Relaxed structures: Mg2Cd2S3Te

In Mg2Cd2S3Te, every Cd atom was replaced by Mn, Zn or Hg. Each began in the structure of Mg2Cd2S3Te, and the atoms and the lattice relaxed within its symmetry.

Mg2Cd2S3Te (R3m), relaxed in PBEsol (VASP):
{"group": "R3m", "cell": {"a": 4.188, "c": 41.262}, "sites": [["Cd", "3a", 0, 0, 0.2509], ["Cd", "3a", 0, 0, 0.9984], ["Mg", "3a", 0, 0, 0.5066], ["Mg", "3a", 0, 0, 0.7436], ["S", "3a", 0, 0, 0.1895], ["S", "3a", 0, 0, 0.6844], ["S", "3a", 0, 0, 0.9371], ["Te", "3a", 0, 0, 0.4394]]}

Mg2Cd2S3Te (R3m), relaxed in vdW-DF-C09 (SIESTA):
{"group": "R3m", "cell": {"a": 4.196, "c": 41.209}, "sites": [["Cd", "3a", 0, 0, 0.2515], ["Cd", "3a", 0, 0, 0.9982], ["Mg", "3a", 0, 0, 0.5068], ["Mg", "3a", 0, 0, 0.7434], ["S", "3a", 0, 0, 0.19], ["S", "3a", 0, 0, 0.6839], ["S", "3a", 0, 0, 0.937], ["Te", "3a", 0, 0, 0.4392]]}

Mg2Mn2S3Te (R3m), spin-polarized, relaxed in PBEsol (VASP):
{"group": "R3m", "cell": {"a": 4.098, "c": 39.884}, "sites": [["Mg", "3a", 0, 0, 0.2591], ["Mg", "3a", 0, 0, 0.4912], ["Mn", "3a", 0, 0, 0.0029], ["Mn", "3a", 0, 0, 0.7465], ["S", "3a", 0, 0, 0.0632], ["S", "3a", 0, 0, 0.3204], ["S", "3a", 0, 0, 0.8061], ["Te", "3a", 0, 0, 0.5606]]}

Mg2Zn2S3Te (R3m), relaxed in PBEsol (VASP):
{"group": "R3m", "cell": {"a": 3.996, "c": 40.039}, "sites": [["Mg", "3a", 0, 0, 0.26], ["Mg", "3a", 0, 0, 0.491], ["S", "3a", 0, 0, 0.0627], ["S", "3a", 0, 0, 0.321], ["S", "3a", 0, 0, 0.8043], ["Te", "3a", 0, 0, 0.5599], ["Zn", "3a", 0, 0, 0.0047], ["Zn", "3a", 0, 0, 0.7463]]}

Mg2Hg2S3Te (R3m), relaxed in PBEsol (VASP):
{"group": "R3m", "cell": {"a": 4.211, "c": 41.329}, "sites": [["Hg", "3a", 0, 0, 0.0011], ["Hg", "3a", 0, 0, 0.7495], ["Mg", "3a", 0, 0, 0.2561], ["Mg", "3a", 0, 0, 0.4932], ["S", "3a", 0, 0, 0.0628], ["S", "3a", 0, 0, 0.3151], ["S", "3a", 0, 0, 0.8115], ["Te", "3a", 0, 0, 0.5606]]}

Mg2Hg2S3Te (R3m), relaxed in vdW-DF-C09 (SIESTA):
{"group": "R3m", "cell": {"a": 4.229, "c": 40.693}, "sites": [["Hg", "3a", 0, 0, 0.7486], ["Hg", "3a", 0, 0, 0.9999], ["Mg", "3a", 0, 0, 0.2566], ["Mg", "3a", 0, 0, 0.4925], ["S", "3a", 0, 0, 0.0628], ["S", "3a", 0, 0, 0.3167], ["S", "3a", 0, 0, 0.8116], ["Te", "3a", 0, 0, 0.5613]]}

Mg2Zn2S3Te (R3m), held on the lattice of Mg2Cd2S3Te, relaxed in PBEsol (VASP):
{"group": "R3m", "cell": {"a": 4.188, "c": 41.262}, "sites": [["Mg", "3a", 0, 0, 0.2593], ["Mg", "3a", 0, 0, 0.4906], ["S", "3a", 0, 0, 0.0626], ["S", "3a", 0, 0, 0.3207], ["S", "3a", 0, 0, 0.8043], ["Te", "3a", 0, 0, 0.5607], ["Zn", "3a", 0, 0, 0.005], ["Zn", "3a", 0, 0, 0.7467]]}
